Relaxed structures: Cs2SnGeBr3Cl3

In Cs2SnGeBr3Cl3, every Ge atom was replaced by Cd or Pb. Each began in the structure of Cs2SnGeBr3Cl3, and the atoms and the lattice relaxed within its symmetry.

Cs2SnCdBr3Cl3 (Pmmm), held on the lattice of Cs2SnGeBr3Cl3, relaxed in PBEsol (VASP):
{"group": "Pmmm", "cell": {"a": 5.483, "b": 5.639, "c": 10.703}, "sites": [["Br", "1b", 0.5, 0, 0], ["Br", "1d", 0.5, 0, 0.5], ["Br", "1g", 0, 0.5, 0.5], ["Cd", "1h", 0.5, 0.5, 0.5], ["Cl", "1e", 0, 0.5, 0], ["Cl", "2t", 0.5, 0.5, 0.2591], ["Cs", "2q", 0, 0, 0.2567], ["Sn", "1f", 0.5, 0.5, 0]]}
